Pd2NiGe2Si (P-4m2)

The starting structure is that of PdNiGe (P4/nmm), with half of the Ni replaced by Si in one ordered arrangement.

Method
We optimised the atoms and lattice with plane-wave PBEsol in VASP, keeping the symmetry. For comparison we relaxed it with the machine-learned potential SevenNet-l3i5.

Computing times, on virtual CPUs of a shared server
Method | k-points | One run
PBEsol (VASP) | 10×10×5 | 3.8 min on 1 CPU
SevenNet-l3i5 | n/a | under 1 s on 1 CPU
One run is the wall time to compute the 6-atom cell from scratch, at fixed geometry with those k-points, plus any analysis of its bands, orbitals and charges, which differs between methods.

A machine-learned potential finds that this structure, once disturbed, distorts and gains at least 19 meV per atom. The density of states is a broadened average over interpolated bands, and can be 20% or more from the value at the Fermi level itself. The properties listed below are for a state with no moment on Ni.

Structure
The crystal is tetragonal, P-4m2 (No. 115), with a = 3.346 Å, c = 7.745 Å. Its sites are Si 1a (0, 0, 0); Ni 1b (1/2, 1/2, 0); Ge 2g (1/2, 0, 0.385); Pd 2g (0, 1/2, 0.260).

Properties
Property | Method and value
Formation energy (eV/atom) | PBEsol gives −0.366, SevenNet-l3i5 gives −0.323
Volume per atom (Å³) | PBEsol gives 14.45, SevenNet-l3i5 gives 15.20
Density of states at E_F (states/eV per atom) | PBEsol gives 0.31

It has no band gap in PBEsol.

Stability
At 0 K, SevenNet-l3i5 finds almost no stiffness against one strain.